ScNiO3 (R3)

ScNiO3 was derived from GaFeO3 (R-3; itself made from Fe2O3 by substitution) by replacing Fe by Ni, then replacing Ga by Sc.

VASP relaxed the cell in PBEsol, with PBE PAW potentials (O, Sc_sv, Ni), a 520 eV cutoff, Gaussian smearing of 0.1 eV. A copy was also relaxed with the machine-learned potential PET-OMat-S.

Computing times, on virtual CPUs of a shared server
Method | k-points | One run
PBEsol (VASP) | 8×8×8 | 9.5 min on 8 CPUs
revTPSS (VASP) | 8×8×8 | 9 min on 16 CPUs
PET-OMat-S | n/a | under 1 s on 1 CPU
One run is the wall time to compute the 10-atom cell from scratch, at fixed geometry with those k-points, plus any analysis of its bands, orbitals and charges, which differs between methods.

A machine-learned potential finds that this structure, once disturbed, distorts and gains at least 11 meV per atom. The relaxed crystal lies within 0.1 Å of the higher symmetry R-3. In a test of crystals so near a higher symmetry, about one in twenty had stopped over 1 meV per atom short of its minimum. The last PBEsol run on this cell left a force of 0.40 eV/Å, so it isn't at rest in the electronic state that this run found. The density of states is a broadened average over interpolated bands, and can be 20% or more from the value at the Fermi level itself. PBEsol often misses the gap of magnetic compounds like this one. Bulk ScNiO3 was computed with one antiparallel order, which can lower its symmetry. At its relaxed geometry under PBEsol, the parallel order ends within 15 meV per magnetic atom, so the true order is left open. A review of the runs doubts the spin moment per atom, density of states, band gap and formation energy from PBEsol (VASP), as the run may have ended in a false, metastable or unconverged electronic or spin state.

data_ScNiO3
_symmetry_space_group_name_H-M 'R3'
_symmetry_Int_Tables_number 146
_cell_length_a 5.116
_cell_length_b 5.116
_cell_length_c 13.469
_cell_angle_alpha 90
_cell_angle_beta 90
_cell_angle_gamma 120
loop_
_atom_site_label
_atom_site_fract_x
_atom_site_fract_y
_atom_site_fract_z
O1 0.3621 0.0457 0.0882
O2 0.3143 0.2888 0.2462
Ni1 0 0 0.8431
Ni2 0 0 0.1558
Sc1 0 0 0.636
Sc2 0 0 0.3621

At 0 K, PET-OMat-S finds it unstable against strain.

Property | Method and value
Formation energy (eV/atom) | PBEsol gives −2.097
Spin moment per atom (μB) | PBEsol gives 0.06
Volume per atom (Å³) | PBEsol gives 10.18, PET-OMat-S gives 10.87
Density of states at E_F (states/eV per atom) | PBEsol gives 0.86

It has no band gap in PBEsol, and the states at the Fermi level are mainly Ni d and O p. In ABINIT, PBEsol converged to another spin state. With 10×10×10 k-points in place of 8×8×8, PBEsol converged to another spin state.